Relaxed structures: Ta3Nb3Ga2

In Ta3Nb3Ga2, every Ta atom was replaced by Ti or Zr. Each began in the structure of Ta3Nb3Ga2, and the atoms and the lattice relaxed within its symmetry.

Zr3Nb3Ga2 (Pmm2), held on the lattice of Ta3Nb3Ga2, relaxed in PBEsol (VASP):
{"group": "Pmm2", "cell": {"a": 5.068, "b": 5.182, "c": 5.126}, "sites": [["Ga", "1a", 0, 0, 0.0003], ["Ga", "1d", 0.5, 0.5, 0.4983], ["Nb", "1c", 0.5, 0, 0.2508], ["Nb", "2f", 0.2486, 0.5, 0.0061], ["Zr", "1c", 0.5, 0, 0.7522], ["Zr", "2g", 0, 0.2506, 0.4931]]}
